Ga8P3As4Sb (Pm)

The starting structure is that of Ga2PAs (R3m), with 1/4 of the P replaced by Sb in one ordered arrangement.

How was it computed?
Structure relaxed by HSE06 in our DFT code. Also run on that structure: G0W0@r2SCAN (VASP). Relaxed separately: r2SCAN (our DFT code).

Computing times, on virtual CPUs of a shared AMD EPYC server
Method | k-points | One run
HSE06 (our DFT code) | 3×5×2 | 2.3 min on 2 CPUs
r2SCAN (our DFT code) | 4×6×2 | 2.1 min on 1 CPU
LAK (VASP) | 4×6×2 | not given
B3PW91 (VASP) | 2×3×1 | not given
G0W0@r2SCAN (VASP) | 2×4×1 | not given
One run is the wall time to compute the 16-atom cell from scratch, at fixed geometry with those k-points, plus any analysis of its bands, orbitals and charges, which differs between methods. Semilocal runs correct the energies, forces and stresses of HSE06 (our DFT code) for a coarse k-mesh, and a single run's time leaves them out.

The G0W0@r2SCAN gap is rough, as its basis and k-mesh aren't fully converged. Spin-orbit coupling is left out of the properties listed below, though the crystal holds Sb. The formation energy's elemental references include orthorhombic P. The HSE06 k-mesh is coarse, which can put its gap about 0.05 eV off.

What does the calculation predict?
Band gap (eV): HSE06 gives 1.05, G0W0@r2SCAN gives 1.24, r2SCAN gives 0.72
Formation energy (eV/atom): HSE06 gives −0.429, r2SCAN gives −0.424
Volume per atom (Å³): HSE06 gives 22.65, r2SCAN gives 22.48
Harmonic-mean electron mass (m_e): r2SCAN gives 0.083

In HSE06 the gap is direct. LDA in the program VASP disagrees on the band gap, giving 0.09 eV. Local-orbital PBEsol+D3 in the program GPAW disagrees on the band gap, giving 0.24 eV. rMS-RPBEl in the program VASP has no result, as its relaxation didn't settle in 14 steps.

What is known of its stability?
At 0 K, HSE06 finds no imaginary vibration at the zone centre.

Where are the atoms?
The crystal is monoclinic (Pm). Its primitive cell in extended XYZ format, in Å:
16
Lattice="6.9335 0 0.001 0 3.9994 0 -2.3092 0 13.0665" pbc="T T T"
P 4.621 0 0.811
P 1.158 2 0.823
P 3.463 2 7.34
Ga -0.012 0 0.076
Ga -0.005 0 9.955
Ga 2.44 0 6.505
Ga 4.623 0 3.161
Ga 5.634 2 6.444
Ga 1.161 2 3.218
Ga 3.479 2 0.085
Ga 3.481 2 9.756
As 2.34 0 4.04
As 4.597 0 10.668
As 1.19 2 10.699
As 5.756 2 4
Sb 0 0 7.361